LaY5Sb4As2 (P1)

This crystal was derived from LaY5Sb6 (C2/m) by replacing 33.3% of the Sb by As in an ordered pattern.

We optimised the atoms and lattice with plane-wave r2SCAN in VASP. For comparison we relaxed it with PBEsol (Quantum ESPRESSO) and the machine-learned potential PET-OMAD-S.

Computing times, on virtual CPUs of a shared Intel Xeon server
Method | k-points | One run
r2SCAN (VASP) | 6×6×5 | not given
r2SCAN (GPAW) | 6×6×5 | 31 min on 8 CPUs
PBEsol (Quantum ESPRESSO) | 6×6×5 | not given
MS-PBEl (VASP) | 6×6×5 | not given
PET-OMAD-S | n/a | under 1 s on 1 CPU
One run is the wall time to compute the 12-atom cell from scratch, at fixed geometry with those k-points, plus any analysis of its bands, orbitals and charges, which differs between methods.

The density of states is a broadened average over interpolated bands, and can be 20% or more from the value at the Fermi level itself.

data_LaY5Sb4As2
_symmetry_space_group_name_H-M 'P1'
_symmetry_Int_Tables_number 1
_cell_length_a 7.507
_cell_length_b 7.531
_cell_length_c 7.536
_cell_angle_alpha 119.88
_cell_angle_beta 99.57
_cell_angle_gamma 99.56
loop_
_atom_site_label
_atom_site_fract_x
_atom_site_fract_y
_atom_site_fract_z
Y1 0.5001 0.4898 0.4789
Y2 0.9986 0.6479 0.3222
Y3 0.0001 0.3335 0.6674
Y4 0.4981 0.8332 0.1634
Y5 0.5012 0.177 0.8584
As1 0.7462 0.254 0.2567
Sb1 0.2532 0.7435 0.7425
Sb2 0.745 0.9149 0.5747
Sb3 0.256 0.0822 0.4299
As2 0.2549 0.4269 0.0838
Sb4 0.7451 0.5776 0.9113
La1 0.0014 0.0195 0.0108

Property | r2SCAN | PBEsol | PET-OMAD-S
Formation energy (eV/atom) | −1.533 | −1.309 | −1.281
Volume per atom (Å³) | 29.04 | 27.75 | 27.83
Bulk modulus (GPa) | n/a | n/a | 64
Density of states within 0.4 eV of E_F (states/eV per atom) | 0.12 | 0.18 | n/a

It has no band gap in r2SCAN, and the states at the Fermi level are mainly Y d and Sb p.

At 0 K, PET-OMAD-S finds no imaginary vibration at the zone centre. Its r2SCAN energy of mixing from LaY5Sb6 and LaY5As6 in the C2/m structure is +27 meV/atom.